Crystal record: Mg2VGaO5 (Cc)

The starting structure is that of Ca2MnGaO5 (Cc), with Mn replaced by V, and Ca replaced by Mg.

Method
VASP relaxed the atoms and the lattice in PBE+U, with PBE PAW potentials (O, Mg, V_pv, Ga_d), a 520 eV cutoff, Gaussian smearing of 0.05 eV, U = 3.25 eV on V d and 5×5×5 k-points along the computed cell's own vectors. r2SCAN was run once at that geometry, with no U, from the same starting spins. The spins are collinear and spin–orbit coupling is left out, so no moment has an orbital part. An atom's moment is the part within a sphere round it, so the atoms' moments needn't add up to the cell's. In a test, such moments on V to Ni lay typically 0.2 to 0.4 μB from measured ordered moments. In a test, a search of spin orders like the one below ended with antiparallel spins for three in four known antiferromagnets, and with parallel ones for seven in eight ferromagnets.

Computing times, on virtual CPUs of a shared Intel Xeon server
Method | k-points | Work | Runs | Total CPU time
PBE+U (VASP) | 5×5×5 | 1 cell of 18 atoms, relaxed | 3 | 95 min
r2SCAN (VASP) | 5×5×5 | 1 cell of 18 atoms, fixed geometry | 1 | 68 min
A total includes any relaxation, mostly from another method's geometry, and further runs for band edges, spin states, other properties or references, whose cells and meshes can differ.

The PBE+U formation energy is against the pure elements, each relaxed by the same method but with no U on V. It includes the fitted corrections of Wang et al. (2021) that the Materials Project uses: −0.687 eV for each O and −1.700 eV for each V. In a test on known compounds, such values lay typically 0.05 eV per atom from measured enthalpies, and over 0.18 in one case of ten. It doesn't show whether the crystal is stable against other compounds.

Structure
The crystal is monoclinic, Cc (No. 9), with a = 14.853 Å, b = 5.381 Å, c = 5.361 Å, β = 110.8°. These and the sites are of the conventional cell, and the computed one has 18 atoms.

Element | Site | Position | Spin moment in PBE+U (μB) | Spin moment in r2SCAN (μB)
O | 4a | 0.5000, 0.3663, 0.3397 | 0.00 | 0.01
O | 4a | 0.3963, 0.1241, 0.7412 | 0.00 | 0.00
O | 4a | 0.1060, 0.3565, 0.4115 | 0.00 | 0.01
O | 4a | 0.2269, 0.0801, 0.8420 | −0.01 | −0.02
O | 4a | 0.2954, 0.4501, 0.2895 | −0.02 | −0.02
Mg | 4a | 0.1185, 0.7006, 0.3038 | 0.00 | 0.00
Mg | 4a | 0.3587, 0.2322, 0.0810 | 0.00 | 0.00
V | 4a | 0.2544, 0.2449, 0.5339 | 1.89 | 1.85
Ga | 4a | 0.4939, 0.6977, 0.1914 | 0.01 | 0.01

Results
Property | Method and value
Net spin moment of the 18-atom cell | PBE+U gives 4.00 μB, r2SCAN gives 4.00 μB
Formation energy | PBE+U gives −2.645 eV/atom
Volume | PBE+U gives 11.13 Å³ per atom

In PBE+U the state given has parallel spins, and a gap at the computed k-points. Its spins started with sizes of 3 μB on V. The crystal was first relaxed from a start with parallel spins, and one other pattern of signs was then tried at that geometry. The first state is the one given. The other had antiparallel spins that cancel, and lay 10 meV per atom of V above it. So small a difference leaves the true order open. The relaxation kept the symmetry of the atoms and their starting spins. Any distortions of under 0.02 Å were then averaged out.